Relaxed structures: TaMnIrAl

In TaMnIrAl, a fraction x of the Al atoms was replaced by Tl. Every composition used one cell of 12 atoms with 3 of these sites, and the atoms and the lattice relaxed.

TaMnIrAl (F-43m), relaxed in r2SCAN:
{"group": "F-43m", "cell": {"a": 6.078}, "sites": [["Al", "4a", 0, 0, 0], ["Ir", "4d", 0.25, 0.25, 0.75], ["Mn", "4c", 0.25, 0.25, 0.25], ["Ta", "4b", 0, 0, 0.5]]}

TaMnIrAl (F-43m), relaxed in r2SCAN+rVV10:
{"group": "F-43m", "cell": {"a": 6.064}, "sites": [["Al", "4b", 0, 0, 0.5], ["Ir", "4c", 0.25, 0.25, 0.25], ["Mn", "4d", 0.25, 0.25, 0.75], ["Ta", "4a", 0, 0, 0]]}

TaMnIrAl (F-43m), relaxed in HISS:
{"group": "F-43m", "cell": {"a": 6.06}, "sites": [["Al", "4b", 0, 0, 0.5], ["Ir", "4c", 0.25, 0.25, 0.25], ["Mn", "4d", 0.25, 0.25, 0.75], ["Ta", "4a", 0, 0, 0]]}

Ta3Mn3Ir3Al2Tl (Imm2), relaxed in PBEsol:
{"group": "Imm2", "cell": {"a": 4.331, "b": 12.99, "c": 6.162}, "sites": [["Al", "4d", 0, 0.1678, 0.5002], ["Ir", "2a", 0, 0, 0.2689], ["Ir", "4d", 0, 0.3276, 0.2412], ["Mn", "2a", 0, 0, 0.7371], ["Mn", "4d", 0, 0.3288, 0.7566], ["Ta", "2b", 0, 0.5, 0.003], ["Ta", "4d", 0, 0.1661, 0.9976], ["Tl", "2b", 0, 0.5, 0.4998]]}

Ta3Mn3Ir3Al2Tl (Imm2), relaxed in r2SCAN+rVV10:
{"group": "Imm2", "cell": {"a": 4.34, "b": 13.02, "c": 6.17}, "sites": [["Al", "4d", 0, 0.1676, 0.5002], ["Ir", "2a", 0, 0, 0.2687], ["Ir", "4d", 0, 0.3277, 0.2414], ["Mn", "2a", 0, 0, 0.7382], ["Mn", "4d", 0, 0.329, 0.756], ["Ta", "2b", 0, 0.5, 0.0024], ["Ta", "4d", 0, 0.1665, 0.998], ["Tl", "2b", 0, 0.5, 0.4997]]}

Ta3Mn3Ir3Al2Tl (Imm2), relaxed in HSE06:
{"group": "Imm2", "cell": {"a": 4.347, "b": 13.046, "c": 6.178}, "sites": [["Al", "4d", 0, 0.1674, 0.5], ["Ir", "2a", 0, 0, 0.2682], ["Ir", "4d", 0, 0.3279, 0.2418], ["Mn", "2a", 0, 0, 0.7389], ["Mn", "4d", 0, 0.3293, 0.7556], ["Ta", "2b", 0, 0.5, 0.0015], ["Ta", "4d", 0, 0.1671, 0.9985], ["Tl", "2b", 0, 0.5, 0.4997]]}

Ta3Mn3Ir3Al2Tl (Imm2), relaxed in HISS:
{"group": "Imm2", "cell": {"a": 4.339, "b": 13.026, "c": 6.165}, "sites": [["Al", "4d", 0, 0.1673, 0.5], ["Ir", "2a", 0, 0, 0.2677], ["Ir", "4d", 0, 0.328, 0.242], ["Mn", "2a", 0, 0, 0.7393], ["Mn", "4d", 0, 0.3295, 0.7553], ["Ta", "2b", 0, 0.5, 0.0011], ["Ta", "4d", 0, 0.1672, 0.9989], ["Tl", "2b", 0, 0.5, 0.4996]]}

Ta3Mn3Ir3AlTl2 (Imm2), relaxed in PBEsol:
{"group": "Imm2", "cell": {"a": 4.381, "b": 13.162, "c": 6.252}, "sites": [["Al", "2b", 0, 0.5, 0.5021], ["Ir", "2a", 0, 0, 0.2304], ["Ir", "4d", 0, 0.3417, 0.2616], ["Mn", "2a", 0, 0, 0.7656], ["Mn", "4d", 0, 0.34, 0.7414], ["Ta", "2b", 0, 0.5, 0.9965], ["Ta", "4d", 0, 0.1668, 0.0007], ["Tl", "4d", 0, 0.1662, 0.499]]}

Ta3Mn3Ir3AlTl2 (Imm2), relaxed in r2SCAN+rVV10:
{"group": "Imm2", "cell": {"a": 4.392, "b": 13.197, "c": 6.256}, "sites": [["Al", "2b", 0, 0.5, 0.502], ["Ir", "2a", 0, 0, 0.2312], ["Ir", "4d", 0, 0.3416, 0.2612], ["Mn", "2a", 0, 0, 0.7642], ["Mn", "4d", 0, 0.3396, 0.7422], ["Ta", "2b", 0, 0.5, 0.9974], ["Ta", "4d", 0, 0.1662, 0.0002], ["Tl", "4d", 0, 0.1665, 0.4989]]}

Ta3Mn3Ir3AlTl2 (Imm2), relaxed in HSE06:
{"group": "Imm2", "cell": {"a": 4.403, "b": 13.235, "c": 6.264}, "sites": [["Al", "2b", 0, 0.5, 0.5017], ["Ir", "2a", 0, 0, 0.2322], ["Ir", "4d", 0, 0.3414, 0.2609], ["Mn", "2a", 0, 0, 0.7633], ["Mn", "4d", 0, 0.3393, 0.7427], ["Ta", "2b", 0, 0.5, 0.9989], ["Ta", "4d", 0, 0.1651, 0.9994], ["Tl", "4d", 0, 0.1668, 0.4989]]}

TaMnIrTl (F-43m), relaxed in r2SCAN:
{"group": "F-43m", "cell": {"a": 6.33}, "sites": [["Ir", "4c", 0.25, 0.25, 0.25], ["Mn", "4d", 0.25, 0.25, 0.75], ["Ta", "4a", 0, 0, 0], ["Tl", "4b", 0, 0, 0.5]]}

TaMnIrTl (F-43m), relaxed in PBEsol:
{"group": "F-43m", "cell": {"a": 6.295}, "sites": [["Ir", "4c", 0.25, 0.25, 0.25], ["Mn", "4d", 0.25, 0.25, 0.75], ["Ta", "4a", 0, 0, 0], ["Tl", "4b", 0, 0, 0.5]]}

TaMnIrTl (F-43m), relaxed in r2SCAN+rVV10:
{"group": "F-43m", "cell": {"a": 6.309}, "sites": [["Ir", "4c", 0.25, 0.25, 0.25], ["Mn", "4d", 0.25, 0.25, 0.75], ["Ta", "4b", 0, 0, 0.5], ["Tl", "4a", 0, 0, 0]]}

TaMnIrTl (F-43m), relaxed in HSE06:
{"group": "F-43m", "cell": {"a": 6.324}, "sites": [["Ir", "4b", 0, 0, 0.5], ["Mn", "4a", 0, 0, 0], ["Ta", "4c", 0.25, 0.25, 0.25], ["Tl", "4d", 0.25, 0.25, 0.75]]}

TaMnIrTl (F-43m), relaxed in HISS:
{"group": "F-43m", "cell": {"a": 6.312}, "sites": [["Ir", "4d", 0.25, 0.25, 0.75], ["Mn", "4c", 0.25, 0.25, 0.25], ["Ta", "4b", 0, 0, 0.5], ["Tl", "4a", 0, 0, 0]]}
